Relaxed structures: HfSiC2

The amount of Sc in HfSiC2 was varied, by putting it in place of one Hf atom (site 4 of 5) in cells of 40 and 20 atoms. In each cell the atoms and the lattice relaxed.

HfSiC2 (Cm), relaxed in PBE (VASP):
{"group": "Cm", "cell": {"a": 27.169, "b": 3.347, "c": 5.856, "beta": 94.38}, "sites": [["C", "2a", 0.1019, 0.5, 0.197], ["C", "2a", 0.1085, 0, 0.7035], ["C", "2a", 0.2005, 0.5, 0.5936], ["C", "2a", 0.2038, 0, 0.0374], ["C", "2a", 0.2904, 0, 0.4291], ["C", "2a", 0.296, 0.5, 0.9303], ["C", "2a", 0.4045, 0, 0.7963], ["C", "2a", 0.4046, 0.5, 0.3074], ["C", "2a", 0.492, 0.5, 0.0001], ["C", "2a", 0.4948, 0, 0.5031], ["Hf", "2a", 0.0743, 0, 0.0178], ["Hf", "2a", 0.0774, 0.5, 0.527], ["Hf", "2a", 0.1803, 0.5, 0.2249], ["Hf", "2a", 0.3737, 0, 0.4586], ["Hf", "2a", 0.3778, 0.5, 0.9603], ["Si", "2a", 0.1784, 0, 0.73], ["Si", "2a", 0.2712, 0.5, 0.595], ["Si", "2a", 0.2737, 0, 0.0838], ["Si", "2a", 0.4728, 0, 0.8252], ["Si", "2a", 0.4734, 0.5, 0.3295]]}

Sc substituting for Hf (site 4 of 5) in HfSiC2 (Cm), 10% Sc, spin-polarized, relaxed in PBE (VASP):
40
Lattice="0.0077 6.6744 0.004 0.4243 3.3342 -5.8211 -13.6401 -1.6842 0.0343" pbc="T T T"
C 0.226 3.341 -5.82
Hf -11.193 4.991 -5.684
Hf -11.183 8.328 -5.681
C -7.676 4.984 -5.589
C -7.673 8.326 -5.586
Si -5.787 4.994 -5.32
Si -5.783 8.313 -5.317
C -10.503 3.323 -4.642
C -10.496 6.657 -4.64
Hf -8.387 3.319 -4.487
Hf -8.381 6.654 -4.487
C -2.278 3.346 -4.03
C -2.279 6.682 -3.997
Si -0.425 3.344 -3.905
Si -0.435 6.68 -3.904
C -5.484 1.648 -3.309
C -5.481 4.986 -3.307
Hf -3.216 1.671 -3.139
Hf -3.212 5.013 -3.134
C 0.077 1.679 -2.898
C 0.083 5.009 -2.895
Hf -11.329 3.325 -2.722
Hf -11.328 6.662 -2.722
C -8.007 3.322 -2.34
Si -6.074 3.32 -2.328
C -7.993 6.659 -2.337
Si -6.066 6.657 -2.341
C -10.551 1.653 -1.698
C -10.546 4.994 -1.697
Si -8.668 1.654 -1.554
Si -8.663 4.99 -1.551
C -2.494 1.657 -1.184
C -2.489 5.024 -1.179
Si -0.666 1.677 -1.015
Si -0.661 5.009 -1.012
C -5.557 -0.02 -0.391
C -5.588 3.316 -0.389
Hf -3.338 0.001 -0.23
Sc -3.322 3.337 -0.212
C -0.204 3.343 0.003
